Relaxed structures: Ti8C5

One point defect at a time was put into Ti8C5: C vacancy (site 1 of 3); Ti vacancy (3-fold site); N interstitial. The perfect cell has 26 atoms. Its lattice was held, and the atoms relaxed.

A neutral C vacancy (site 1 of 3) in Ti8C5 (R-3m), 26-atom cell, relaxed in r2SCAN:
{"group": "C2/m", "cell": {"a": 10.601, "b": 6.12, "c": 10.514, "beta": 109.64}, "sites": [["C", "2a", 0, 0, 0], ["C", "2b", 0, 0.5, 0], ["C", "2c", 0, 0, 0.5], ["C", "4e", 0.25, 0.25, 0], ["C", "4f", 0.25, 0.25, 0.5], ["C", "4i", 0.246, 0.5, 0.7483], ["Ti", "4i", 0.1281, 0, 0.8842], ["Ti", "4i", 0.1309, 0.5, 0.8807], ["Ti", "4i", 0.1314, 0, 0.3815], ["Ti", "4i", 0.1324, 0.5, 0.3802], ["Ti", "8j", 0.1255, 0.2424, 0.1182], ["Ti", "8j", 0.1283, 0.2495, 0.6209]]}

A neutral C vacancy (site 1 of 3) in Ti8C5 (R-3m), 26-atom cell, relaxed in r2SCAN+D3(BJ):
{"group": "C2/m", "cell": {"a": 10.551, "b": 6.092, "c": 10.448, "beta": 109.67}, "sites": [["C", "2a", 0, 0, 0], ["C", "2b", 0, 0.5, 0], ["C", "2c", 0, 0, 0.5], ["C", "4e", 0.25, 0.25, 0], ["C", "4f", 0.25, 0.25, 0.5], ["C", "4i", 0.2461, 0.5, 0.7482], ["Ti", "4i", 0.1278, 0, 0.8833], ["Ti", "4i", 0.1303, 0.5, 0.8801], ["Ti", "4i", 0.131, 0, 0.3811], ["Ti", "4i", 0.1315, 0.5, 0.3796], ["Ti", "8j", 0.1255, 0.2429, 0.1188], ["Ti", "8j", 0.128, 0.2496, 0.6212]]}

A neutral Ti vacancy (3-fold site) in Ti8C5 (R-3m), 26-atom cell, relaxed in r2SCAN+D3(BJ):
{"group": "R3m", "cell": {"a": 6.092, "c": 29.513}, "sites": [["C", "3a", 0, 0, 0.2497], ["C", "3a", 0, 0, 0.5011], ["C", "3a", 0, 0, 0.7511], ["C", "3a", 0, 0, 0.9989], ["C", "9b", 0.0127, 0.5064, 0.2514], ["C", "9b", 0.1678, 0.3356, 0.083], ["Ti", "3a", 0, 0, 0.1219], ["Ti", "3a", 0, 0, 0.3766], ["Ti", "3a", 0, 0, 0.6246], ["Ti", "9b", 0.0093, 0.5047, 0.1227], ["Ti", "9b", 0.0152, 0.5076, 0.6212], ["Ti", "9b", 0.1704, 0.3407, 0.7103], ["Ti", "9b", 0.1717, 0.3434, 0.2108]]}

A neutral N interstitial in Ti8C5 (R-3m), 26-atom cell, relaxed in r2SCAN:
{"group": "C2/m", "cell": {"a": 10.601, "b": 6.12, "c": 10.514, "beta": 109.64}, "sites": [["C", "2a", 0, 0, 0], ["C", "2d", 0, 0.5, 0.5], ["C", "4i", 0.2461, 0, 0.7455], ["C", "4i", 0.2492, 0.5, 0.7525], ["C", "8j", 0.0022, 0.249, 0.2508], ["N", "2b", 0, 0.5, 0], ["Ti", "4i", 0.1148, 0.5, 0.8701], ["Ti", "4i", 0.1172, 0, 0.8674], ["Ti", "4i", 0.1198, 0.5, 0.3709], ["Ti", "4i", 0.1252, 0, 0.3653], ["Ti", "8j", 0.1214, 0.2509, 0.1266], ["Ti", "8j", 0.1252, 0.2593, 0.6337]]}

A neutral N interstitial in Ti8C5 (R-3m), 26-atom cell, relaxed in PBEsol:
{"group": "C2/m", "cell": {"a": 10.522, "b": 6.075, "c": 10.427, "beta": 109.66}, "sites": [["C", "2a", 0, 0, 0], ["C", "2d", 0, 0.5, 0.5], ["C", "4i", 0.2464, 0, 0.7456], ["C", "4i", 0.2495, 0.5, 0.7525], ["C", "8j", 0.0019, 0.249, 0.251], ["N", "2b", 0, 0.5, 0], ["Ti", "4i", 0.1154, 0.5, 0.8704], ["Ti", "4i", 0.1179, 0, 0.8678], ["Ti", "4i", 0.1198, 0.5, 0.3711], ["Ti", "4i", 0.1252, 0, 0.3663], ["Ti", "8j", 0.1211, 0.2512, 0.1265], ["Ti", "8j", 0.1254, 0.259, 0.6334]]}

A neutral N interstitial in Ti8C5 (R-3m), 26-atom cell, relaxed in r2SCAN+D3(BJ):
{"group": "C2/m", "cell": {"a": 10.551, "b": 6.092, "c": 10.448, "beta": 109.67}, "sites": [["C", "2a", 0, 0, 0], ["C", "2d", 0, 0.5, 0.5], ["C", "4i", 0.2462, 0, 0.7454], ["C", "4i", 0.2493, 0.5, 0.7522], ["C", "8j", 0.0021, 0.249, 0.2509], ["N", "2b", 0, 0.5, 0], ["Ti", "4i", 0.1154, 0.5, 0.8704], ["Ti", "4i", 0.1177, 0, 0.8678], ["Ti", "4i", 0.1202, 0.5, 0.3714], ["Ti", "4i", 0.1253, 0, 0.3664], ["Ti", "8j", 0.1216, 0.2509, 0.1266], ["Ti", "8j", 0.1251, 0.2587, 0.633]]}
